Relaxed structures: Mg3Au4Zn

In Mg3Au4Zn, every Mg atom was replaced by Li, Al or In. Each began in the structure of Mg3Au4Zn, and the atoms and the lattice relaxed within its symmetry.

Mg3Au4Zn (P4/mmm), relaxed in r2SCAN (our DFT code):
{"group": "P4/mmm", "cell": {"a": 3.234, "c": 13.023}, "sites": [["Au", "2h", 0.5, 0.5, 0.1282], ["Au", "2h", 0.5, 0.5, 0.3839], ["Mg", "1a", 0, 0, 0], ["Mg", "2g", 0, 0, 0.2565], ["Zn", "1b", 0, 0, 0.5]]}

Mg3Au4Zn (P4/mmm), relaxed in PBEsol (our DFT code):
{"group": "P4/mmm", "cell": {"a": 3.216, "c": 12.983}, "sites": [["Au", "2h", 0.5, 0.5, 0.1284], ["Au", "2h", 0.5, 0.5, 0.3848], ["Mg", "1a", 0, 0, 0], ["Mg", "2g", 0, 0, 0.257], ["Zn", "1b", 0, 0, 0.5]]}

Mg3Au4Zn (P4/mmm), relaxed in GAM (VASP):
{"group": "P4/mmm", "cell": {"a": 3.319, "c": 13.271}, "sites": [["Au", "2h", 0.5, 0.5, 0.1277], ["Au", "2h", 0.5, 0.5, 0.3812], ["Mg", "1a", 0, 0, 0], ["Mg", "2g", 0, 0, 0.2554], ["Zn", "1b", 0, 0, 0.5]]}

Li3Au4Zn (P4/mmm), relaxed in PBEsol (our DFT code):
{"group": "P4/mmm", "cell": {"a": 3.161, "c": 11.665}, "sites": [["Au", "2h", 0.5, 0.5, 0.1233], ["Au", "2h", 0.5, 0.5, 0.3711], ["Li", "1a", 0, 0, 0], ["Li", "2g", 0, 0, 0.2472], ["Zn", "1b", 0, 0, 0.5]]}

Li3Au4Zn (P4/mmm), relaxed in GAM (VASP) (doubtful: it relaxed to a cell whose proportions differ from the given one's by over 8%):
{"group": "P4/mmm", "cell": {"a": 3.18, "c": 13.281}, "sites": [["Au", "2h", 0.5, 0.5, 0.1266], ["Au", "2h", 0.5, 0.5, 0.3733], ["Li", "1a", 0, 0, 0], ["Li", "2g", 0, 0, 0.2505], ["Zn", "1b", 0, 0, 0.5]]}

Al3Au4Zn (P4/mmm), unstable to distortion according to a learned potential, relaxed in PBEsol (our DFT code):
{"group": "P4/mmm", "cell": {"a": 3.289, "c": 11.718}, "sites": [["Al", "1a", 0, 0, 0], ["Al", "2g", 0, 0, 0.2538], ["Au", "2h", 0.5, 0.5, 0.125], ["Au", "2h", 0.5, 0.5, 0.3732], ["Zn", "1b", 0, 0, 0.5]]}

Al3Au4Zn (P4/mmm), unstable to distortion according to a learned potential, relaxed in GAM (VASP):
{"group": "P4/mmm", "cell": {"a": 3.272, "c": 12.431}, "sites": [["Al", "1a", 0, 0, 0], ["Al", "2g", 0, 0, 0.2505], ["Au", "2h", 0.5, 0.5, 0.1244], ["Au", "2h", 0.5, 0.5, 0.3717], ["Zn", "1b", 0, 0, 0.5]]}

In3Au4Zn (P4/mmm), unstable to distortion according to a learned potential, relaxed in PBEsol (our DFT code):
{"group": "P4/mmm", "cell": {"a": 3.185, "c": 14.739}, "sites": [["Au", "2h", 0.5, 0.5, 0.1327], ["Au", "2h", 0.5, 0.5, 0.3982], ["In", "1a", 0, 0, 0], ["In", "2g", 0, 0, 0.2637], ["Zn", "1b", 0, 0, 0.5]]}

In3Au4Zn (P4/mmm), unstable to distortion according to a learned potential, relaxed in GAM (VASP):
{"group": "P4/mmm", "cell": {"a": 3.301, "c": 15.105}, "sites": [["Au", "2h", 0.5, 0.5, 0.1336], ["Au", "2h", 0.5, 0.5, 0.3966], ["In", "1a", 0, 0, 0], ["In", "2g", 0, 0, 0.265], ["Zn", "1b", 0, 0, 0.5]]}

In3Au4Zn (P4/mmm), held on the lattice of Mg3Au4Zn, relaxed in r2SCAN (our DFT code):
{"group": "P4/mmm", "cell": {"a": 3.234, "c": 13.023}, "sites": [["Au", "2h", 0.5, 0.5, 0.1308], ["Au", "2h", 0.5, 0.5, 0.3923], ["In", "1a", 0, 0, 0], ["In", "2g", 0, 0, 0.262], ["Zn", "1b", 0, 0, 0.5]]}

In3Au4Zn (P4/mmm), held on the lattice of Mg3Au4Zn, relaxed in PBEsol (our DFT code):
{"group": "P4/mmm", "cell": {"a": 3.216, "c": 12.981}, "sites": [["Au", "2h", 0.5, 0.5, 0.1307], ["Au", "2h", 0.5, 0.5, 0.3923], ["In", "1a", 0, 0, 0], ["In", "2g", 0, 0, 0.2619], ["Zn", "1b", 0, 0, 0.5]]}

In3Au4Zn (P4/mmm), held on the lattice of Mg3Au4Zn, relaxed in GAM (VASP):
{"group": "P4/mmm", "cell": {"a": 3.32, "c": 13.272}, "sites": [["Au", "2h", 0.5, 0.5, 0.1303], ["Au", "2h", 0.5, 0.5, 0.3907], ["In", "1a", 0, 0, 0], ["In", "2g", 0, 0, 0.261], ["Zn", "1b", 0, 0, 0.5]]}
